Sn2TiGe3Se12 (P1)

Sn2TiGe3Se12 was derived from SnGe2Se6 (C2/c) by replacing 25% of the Ge by Si in an ordered pattern, then replacing Si by Ti.

Method
r2SCAN: meta-GGA DFT (VASP), gave the structure
HSE06: hybrid DFT (VASP), at the r2SCAN geometry
PBEsol: plane-wave DFT (GPAW), relaxed for itself

Computing times, on virtual CPUs of a shared AMD EPYC server
Method | k-points | One run
r2SCAN (VASP) | 3×3×4 | not given
r2SCAN (GPAW) | 3×3×4 | 23 min on 8 CPUs
PBEsol (GPAW) | 3×3×4 | 5.2 min on 8 CPUs
TPSSh (VASP) | 2×2×2 | not given
HSE06 (VASP) | 2×2×2 | not given
One run is the wall time to compute the 18-atom cell from scratch, at fixed geometry with those k-points, plus any analysis of its bands, orbitals and charges, which differs between methods.

Structure
The crystal is triclinic (P1). Its primitive cell in extended XYZ format, in Å:
18
Lattice="6.796 -6.8309 -0.0145 6.8046 6.8389 -0.0102 -2.6523 -0.0004 5.7238" pbc="T T T"
Ti 8.758 -1.088 1.885
Ge 2.178 1.106 3.789
Ge 3.517 -1.088 0.927
Ge 7.405 1.146 4.785
Se -0.149 1.139 3.402
Se 11.125 -1.272 2.252
Se 9.734 1.109 5.162
Se 1.177 -1.153 0.562
Se 8.217 -2.998 0.511
Se 2.697 2.98 5.161
Se 4.064 -2.95 2.308
Se 6.941 3.003 3.396
Se 7.127 -0.926 3.616
Se 3.8 0.997 2.076
Se 2.488 -0.969 4.944
Se 8.491 1.069 0.809
Sn 6.136 -4.132 1.398
Sn 4.831 4.095 4.309

Stability
At 0 K, the machine-learned potential MACE-MPA-0 finds no imaginary vibration in a supercell of 36 atoms.

Properties
Property | r2SCAN | HSE06 | PBEsol
Band gap (eV) | 1.15 | 1.78 | 0.78
Formation energy (eV/atom) | −0.417 | n/a | −0.301
Volume per atom (Å³) | 29.54 | n/a | 27.66
Harmonic-mean electron mass (m_e) | n/a | n/a | 1.230

In r2SCAN the gap is indirect; the valence edge is mainly Se p; the conduction edge is mainly Ti d.